Relaxed structures: ZrV2

In strained ZrV2, one Zr atom in 8 was replaced by Na or Hf. All runs used one cell of 24 atoms, in which the atoms and the lattice normal to the strained plane relaxed.

ZrV2 (I41/amd), under +2.4% of biaxial strain in the (001) plane, relaxed in PBEsol:
{"group": "I4_1/amd", "origin": 2, "cell": {"a": 5.253, "c": 7.008}, "sites": [["V", "8c", 0, 0, 0], ["Zr", "4b", 0, 0.25, 0.375]]}

ZrV2 (I41/amd), under +2.4% of biaxial strain in the (001) plane, relaxed in r2SCAN:
{"group": "I4_1/amd", "origin": 2, "cell": {"a": 5.253, "c": 7.152}, "sites": [["V", "8c", 0, 0, 0], ["Zr", "4b", 0, 0.25, 0.375]]}

Na substituting for Zr in ZrV2 (I41/amd), under +2.4% of biaxial strain in the (001) plane, 1 in 8, relaxed in PBEsol:
{"group": "I-42m", "cell": {"a": 7.429, "c": 14.326}, "sites": [["Na", "2b", 0, 0, 0.5], ["V", "8i", 0.1278, 0.1278, 0.8085], ["V", "8i", 0.1306, 0.1306, 0.3051], ["V", "16j", 0.1032, 0.3651, 0.9323], ["Zr", "2a", 0, 0, 0], ["Zr", "4d", 0, 0.5, 0.25], ["Zr", "8i", 0.248, 0.248, 0.6241]]}

Na substituting for Zr in ZrV2 (I41/amd), under +2.4% of biaxial strain in the (001) plane, 1 in 8, relaxed in r2SCAN:
{"group": "I-42m", "cell": {"a": 7.429, "c": 14.681}, "sites": [["Na", "2b", 0, 0, 0.5], ["V", "8i", 0.1303, 0.1303, 0.8073], ["V", "8i", 0.1318, 0.1318, 0.302], ["V", "16j", 0.1019, 0.3652, 0.932], ["Zr", "2a", 0, 0, 0], ["Zr", "4d", 0, 0.5, 0.25], ["Zr", "8i", 0.2466, 0.2466, 0.6236]]}

Hf substituting for Zr in ZrV2 (I41/amd), under +2.4% of biaxial strain in the (001) plane, 1 in 8, relaxed in PBEsol:
{"group": "I-42m", "cell": {"a": 7.429, "c": 13.994}, "sites": [["Hf", "2b", 0, 0, 0.5], ["V", "8i", 0.1235, 0.1235, 0.3131], ["V", "8i", 0.1254, 0.1254, 0.8133], ["V", "16j", 0.1233, 0.3723, 0.4381], ["Zr", "2a", 0, 0, 0], ["Zr", "4d", 0, 0.5, 0.25], ["Zr", "8i", 0.25, 0.25, 0.625]]}

Hf substituting for Zr in ZrV2 (I41/amd), under +2.4% of biaxial strain in the (001) plane, 1 in 8, relaxed in r2SCAN:
{"group": "I-42m", "cell": {"a": 7.429, "c": 14.376}, "sites": [["Hf", "2b", 0, 0, 0.5], ["V", "8i", 0.1139, 0.1139, 0.3129], ["V", "8i", 0.1272, 0.1272, 0.823], ["V", "16j", 0.109, 0.368, 0.4341], ["Zr", "2a", 0, 0, 0], ["Zr", "4d", 0, 0.5, 0.25], ["Zr", "8i", 0.2483, 0.2483, 0.1252]]}
